Relaxed structures: MgGeSi2N4

In MgGeSi2N4, every Mg atom was replaced by Zn or Sn. Each began in the structure of MgGeSi2N4, and the atoms and the lattice relaxed within its symmetry.

MgGeSi2N4 (I-4), unstable to distortion according to a learned potential, relaxed in r2SCAN (VASP):
{"group": "I-4", "cell": {"a": 4.813, "c": 7.863}, "sites": [["Ge", "2a", 0, 0, 0], ["Mg", "2c", 0, 0.5, 0.25], ["N", "8g", 0.1649, 0.7625, 0.633], ["Si", "2b", 0, 0, 0.5], ["Si", "2d", 0, 0.5, 0.75]]}

MgGeSi2N4 (I-4), unstable to distortion according to a learned potential, relaxed in optB86b-vdW (VASP):
{"group": "I-4", "cell": {"a": 4.859, "c": 7.806}, "sites": [["Ge", "2a", 0, 0, 0], ["Mg", "2c", 0, 0.5, 0.25], ["N", "8g", 0.1658, 0.7634, 0.6338], ["Si", "2b", 0, 0, 0.5], ["Si", "2d", 0, 0.5, 0.75]]}

ZnGeSi2N4 (I-4), unstable to distortion according to a learned potential, relaxed in r2SCAN (VASP):
{"group": "I-4", "cell": {"a": 4.708, "c": 8.115}, "sites": [["Ge", "2a", 0, 0, 0], ["N", "8g", 0.1684, 0.7639, 0.633], ["Si", "2b", 0, 0, 0.5], ["Si", "2d", 0, 0.5, 0.75], ["Zn", "2c", 0, 0.5, 0.25]]}

SnGeSi2N4 (I-4), unstable to distortion according to a learned potential, relaxed in r2SCAN (VASP):
{"group": "I-4", "cell": {"a": 5.135, "c": 7.693}, "sites": [["Ge", "2a", 0, 0, 0], ["N", "8g", 0.1305, 0.7456, 0.6215], ["Si", "2b", 0, 0, 0.5], ["Si", "2d", 0, 0.5, 0.75], ["Sn", "2c", 0, 0.5, 0.25]]}

SnGeSi2N4 (I-4), unstable to distortion according to a learned potential, relaxed in optB86b-vdW (VASP):
{"group": "I-4", "cell": {"a": 5.225, "c": 7.461}, "sites": [["Ge", "2a", 0, 0, 0], ["N", "8g", 0.1326, 0.7451, 0.621], ["Si", "2b", 0, 0, 0.5], ["Si", "2d", 0, 0.5, 0.75], ["Sn", "2c", 0, 0.5, 0.25]]}
